Relaxed structures: Hf2Ag

Films of Hf2Ag with (100) faces were cut to different thicknesses. Each has the bulk's composition, and bare surfaces. The in-plane lattice was held at the bulk's, and all atoms relaxed.

Hf2Ag (I4/mmm), relaxed in PBE (VASP):
{"group": "I4/mmm", "cell": {"a": 3.216, "c": 12.027}, "sites": [["Ag", "2a", 0, 0, 0], ["Hf", "4e", 0, 0, 0.3346]]}

The (100) surface of Hf2Ag (I4/mmm), 4.8 Å film, relaxed in PBE (VASP):
9
Lattice="12.027 0 0 0 3.2159 0 0 0 16.2159" pbc="T T F"
Ag 6.013 1.608 6.301
Hf 2.148 1.608 6.702
Hf 9.879 1.608 6.702
Ag 0 0 8.108
Hf 4.283 0 8.108
Hf 7.744 0 8.108
Hf 2.148 1.608 9.513
Hf 9.879 1.608 9.513
Ag 6.013 1.608 9.915

The (100) surface of Hf2Ag (I4/mmm), 6.4 Å film, relaxed in PBE (VASP):
12
Lattice="12.027 0 0 0 3.2159 0 0 0 17.8239" pbc="T T F"
Hf 2.529 1.608 6.558
Hf 9.498 1.608 6.558
Ag 6.013 1.608 6.665
Ag 0 0 7.262
Hf 4.209 0 8.388
Hf 7.818 0 8.388
Hf 1.805 1.608 9.436
Hf 10.222 1.608 9.436
Ag 6.013 1.608 10.562
Ag 0 0 11.159
Hf 3.485 0 11.266
Hf 8.542 0 11.266

The (100) surface of Hf2Ag (I4/mmm), 8.0 Å film, relaxed in PBE (VASP):
15
Lattice="12.027 0 0 0 3.2159 0 0 0 19.4319" pbc="T T F"
Hf 2.096 1.608 6.589
Ag 6.013 1.608 6.603
Hf 9.931 1.608 6.589
Ag 0 0 7.866
Hf 4 0 8.144
Hf 8.027 0 8.144
Hf 1.893 1.608 9.716
Ag 6.013 1.608 9.716
Hf 10.134 1.608 9.716
Hf 4 0 11.288
Hf 8.027 0 11.288
Ag 0 0 11.566
Hf 2.096 1.608 12.842
Ag 6.013 1.608 12.829
Hf 9.931 1.608 12.842
